Relaxed structures: Ti7Ni6

Films of Ti7Ni6 with (10-11) faces were cut to different thicknesses. Each has the bulk's composition, and bare surfaces. The in-plane lattice was held at the bulk's, and all atoms relaxed.

The (10-11) surface of Ti7Ni6 (R-3m), 4.1 Å film, relaxed in r2SCAN:
13
Lattice="9.0815 0.0078 0 -1.291 4.6592 0 0 0 16.7083" pbc="T T F"
Ti 3.26 0.903 6.73
Ni 1.751 2.994 6.651
Ti 0.553 0.153 7.04
Ti 4.086 3.641 7.721
Ni 7.287 0.739 8.028
Ni 6.628 3.116 8.028
Ti 0.002 2.509 8.354
Ni 2.458 1.91 8.68
Ni 1.799 4.287 8.68
Ti 5 1.385 8.987
Ti 0.742 0.206 9.668
Ti 5.826 4.123 9.979
Ni 7.335 2.032 10.057

The (10-11) surface of Ti7Ni6 (R-3m), 4.1 Å film, relaxed in PBEsol:
13
Lattice="9.0039 -0.0001 0 -1.284 4.634 0 0 0 16.7083" pbc="T T F"
Ti 3.278 0.908 6.749
Ni 1.741 2.977 6.664
Ti 0.602 0.167 7.048
Ti 4.04 3.614 7.75
Ni 7.246 0.732 8.016
Ni 6.59 3.102 8.016
Ti 0 2.495 8.354
Ni 2.414 1.888 8.693
Ni 1.757 4.258 8.693
Ti 4.963 1.375 8.958
Ti 0.682 0.189 9.66
Ni 7.263 2.012 10.045
Ti 5.726 4.081 9.96

The (10-11) surface of Ti7Ni6 (R-3m), 8.2 Å film, relaxed in r2SCAN:
26
Lattice="9.0815 0.0078 0 -1.291 4.6592 0 0 0 20.819" pbc="T T F"
Ni 1.897 3.034 6.665
Ti 3.315 0.918 6.78
Ti 0.483 0.134 6.895
Ti 4.218 3.677 7.743
Ni 7.38 0.759 8.022
Ni 6.718 3.148 8.022
Ti 0.051 2.522 8.245
Ni 2.367 1.889 8.746
Ni 1.711 4.258 8.746
Ti 5.058 1.401 9.041
Ti 0.626 0.173 9.658
Ni 7.451 2.064 10.04
Ti 5.791 4.113 10.248
Ti 3.297 3.422 10.571
Ni 2.928 0.811 10.779
Ti 0.672 2.695 11.161
Ti 5.321 1.474 11.778
Ni 8.012 0.987 12.073
Ni 7.377 3.277 12.073
Ti 1.247 0.345 12.574
Ni 2.999 2.117 12.797
Ni 2.37 4.387 12.797
Ti 4.87 3.858 13.076
Ti 0.814 2.734 13.924
Ti 7.064 1.957 14.039
Ni 7.191 4.501 14.154

The (10-11) surface of Ti7Ni6 (R-3m), 8.2 Å film, relaxed in PBEsol:
26
Lattice="9.0039 -0.0001 0 -1.284 4.634 0 0 0 20.819" pbc="T T F"
Ni 1.863 3.011 6.679
Ti 3.324 0.921 6.801
Ti 0.566 0.157 6.944
Ti 4.161 3.648 7.766
Ni 7.306 0.744 8.021
Ni 6.648 3.122 8.021
Ti 0.034 2.504 8.27
Ni 2.347 1.877 8.752
Ni 1.694 4.233 8.752
Ti 5.003 1.386 9.047
Ti 0.61 0.169 9.681
Ni 7.366 2.041 10.04
Ti 5.731 4.083 10.231
Ti 3.273 3.402 10.588
Ni 2.922 0.81 10.779
Ti 0.674 2.682 11.138
Ti 5.285 1.464 11.772
Ni 7.941 0.974 12.067
Ni 7.31 3.252 12.067
Ti 1.25 0.346 12.549
Ni 2.981 2.106 12.798
Ni 2.356 4.362 12.798
Ti 4.843 3.837 13.053
Ti 0.718 2.694 13.875
Ti 6.964 1.93 14.018
Ni 7.141 4.474 14.14

The (10-11) surface of Ti7Ni6 (R-3m), 12.3 Å film, relaxed in r2SCAN:
39
Lattice="9.0815 0.0078 0 -1.291 4.6592 0 0 0 24.9297" pbc="T T F"
Ni 1.947 3.048 6.656
Ti 3.36 0.931 6.784
Ti 0.501 0.139 6.87
Ti 4.233 3.681 7.747
Ni 7.377 0.762 8.013
Ni 6.717 3.143 8.013
Ti 0.067 2.527 8.189
Ni 2.386 1.898 8.745
Ni 1.732 4.26 8.745
Ti 5.076 1.406 9.068
Ti 0.622 0.172 9.596
Ni 7.452 2.065 10.039
Ti 5.82 4.121 10.249
Ti 3.319 3.428 10.608
Ni 2.978 0.825 10.76
Ti 0.635 2.684 11.012
Ti 5.41 1.499 11.811
Ni 8.049 0.997 12.094
Ni 7.415 3.287 12.094
Ti 1.295 0.359 12.465
Ni 2.967 2.097 12.836
Ni 2.332 4.388 12.836
Ti 4.971 3.886 13.119
Ti 0.664 2.692 13.918
Ni 7.403 4.56 14.169
Ti 7.062 1.957 14.321
Ti 4.561 1.264 14.681
Ni 2.929 3.32 14.891
Ti 1.968 0.545 15.334
Ti 5.306 3.978 15.862
Ni 8.649 1.125 16.185
Ni 7.995 3.487 16.185
Ti 1.233 2.85 16.741
Ni 3.664 2.242 16.917
Ni 3.004 4.623 16.917
Ti 6.148 1.704 17.183
Ti 2.09 0.579 18.06
Ti 7.022 4.454 18.146
Ni 8.434 2.337 18.274

The (10-11) surface of Ti7Ni6 (R-3m), 12.3 Å film, relaxed in PBEsol:
39
Lattice="9.0039 -0.0001 0 -1.284 4.634 0 0 0 24.9297" pbc="T T F"
Ni 1.903 3.022 6.679
Ti 3.368 0.933 6.812
Ti 0.596 0.165 6.94
Ti 4.169 3.65 7.781
Ni 7.301 0.745 8.027
Ni 6.643 3.118 8.027
Ti 0.042 2.506 8.227
Ni 2.356 1.881 8.756
Ni 1.704 4.234 8.756
Ti 5.016 1.39 9.08
Ti 0.601 0.167 9.645
Ni 7.37 2.042 10.052
Ti 5.75 4.088 10.243
Ti 3.291 3.407 10.616
Ni 2.963 0.821 10.767
Ti 0.655 2.676 11.024
Ti 5.366 1.487 11.81
Ni 7.967 0.978 12.093
Ni 7.334 3.261 12.093
Ti 1.284 0.356 12.465
Ni 2.954 2.084 12.837
Ni 2.321 4.367 12.837
Ti 4.921 3.858 13.12
Ti 0.629 2.669 13.905
Ni 7.324 4.524 14.162
Ti 6.997 1.939 14.313
Ti 4.538 1.257 14.686
Ni 2.918 3.303 14.878
Ti 1.966 0.545 15.285
Ti 5.271 3.955 15.85
Ni 8.584 1.112 16.174
Ni 7.932 3.465 16.174
Ti 1.242 2.839 16.703
Ni 3.645 2.227 16.903
Ni 2.987 4.6 16.903
Ti 6.119 1.695 17.149
Ti 1.972 0.546 17.989
Ti 6.92 4.412 18.118
Ni -0.619 2.323 18.251
